Relaxed structures: InAs

In InAs, every In atom was replaced by Al or Ga. Each began in the structure of InAs, and the atoms and the lattice relaxed within its symmetry.

InAs (Pa-3), relaxed in PBE (GPAW):
{"group": "Pa-3", "cell": {"a": 7.542}, "sites": [["As", "8c", 0.1365, 0.1365, 0.1365], ["In", "8c", 0.1609, 0.6609, 0.8391]]}

InAs (Pa-3), relaxed in PBE+D3(BJ) (VASP):
{"group": "Pa-3", "cell": {"a": 7.456}, "sites": [["As", "8c", 0.136, 0.136, 0.136], ["In", "8c", 0.1597, 0.6597, 0.8403]]}

InAs (Pa-3), relaxed in r2SCAN+rVV10 (VASP):
{"group": "Pa-3", "cell": {"a": 7.443}, "sites": [["As", "8c", 0.1397, 0.1397, 0.1397], ["In", "8c", 0.1572, 0.6572, 0.8428]]}

InAs (Pa-3), relaxed in RPBE (SIESTA):
{"group": "Pa-3", "cell": {"a": 7.698}, "sites": [["As", "8c", 0.1371, 0.1371, 0.1371], ["In", "8c", 0.1613, 0.6613, 0.8387]]}

AlAs (Pa-3), relaxed in PBE (GPAW):
{"group": "Pa-3", "cell": {"a": 7.023}, "sites": [["Al", "8c", 0.1581, 0.6581, 0.8419], ["As", "8c", 0.1413, 0.1413, 0.1413]]}

GaAs (Pa-3), relaxed in PBE+D3(BJ) (VASP):
{"group": "Pa-3", "cell": {"a": 6.953}, "sites": [["As", "8c", 0.14, 0.14, 0.14], ["Ga", "8c", 0.1574, 0.6574, 0.8426]]}

GaAs (Pa-3), relaxed in RPBE (SIESTA):
{"group": "Pa-3", "cell": {"a": 7.196}, "sites": [["As", "8c", 0.1405, 0.1405, 0.1405], ["Ga", "8c", 0.1597, 0.6597, 0.8403]]}

GaAs (Pa-3), held on the lattice of InAs, relaxed in PBE (GPAW):
{"group": "Pa-3", "cell": {"a": 7.542}, "sites": [["As", "8c", 0.1421, 0.1421, 0.1421], ["Ga", "8c", 0.1649, 0.6649, 0.8351]]}
